Relaxed structures: VF2

Biaxial strain was applied to VF2 in the (001) plane. Positive strain is tensile. The atoms and the rest of the lattice relaxed, so that the only stress is the imposed one.

VF2 (P42/mnm), -1% biaxial strain in the (001) plane, spin-polarized, relaxed in PBE (VASP):
{"group": "P4_2/mnm", "cell": {"a": 4.781, "c": 3.314}, "sites": [["F", "4f", 0.1925, 0.8075, 0.5], ["V", "2a", 0, 0, 0]]}

VF2 (P42/mnm), -0.5% biaxial strain in the (001) plane, spin-polarized, relaxed in PBE (VASP):
{"group": "P4_2/mnm", "cell": {"a": 4.805, "c": 3.3}, "sites": [["F", "4f", 0.193, 0.807, 0.5], ["V", "2a", 0, 0, 0]]}

VF2 (P42/mnm), +0.5% biaxial strain in the (001) plane, spin-polarized, relaxed in PBE (VASP):
{"group": "P4_2/mnm", "cell": {"a": 4.853, "c": 3.273}, "sites": [["F", "4f", 0.1941, 0.8059, 0.5], ["V", "2a", 0, 0, 0]]}

VF2 (P42/mnm), +1% biaxial strain in the (001) plane, spin-polarized, relaxed in PBE (VASP):
{"group": "P4_2/mnm", "cell": {"a": 4.877, "c": 3.259}, "sites": [["F", "4f", 0.1946, 0.8054, 0.5], ["V", "2a", 0, 0, 0]]}

VF2 (P42/mnm), +1% biaxial strain in the (001) plane, other dimensions held, spin-polarized, relaxed in PBE (VASP):
{"group": "P4_2/mnm", "cell": {"a": 4.877, "c": 3.286}, "sites": [["F", "4f", 0.1939, 0.8061, 0.5], ["V", "2a", 0, 0, 0]]}
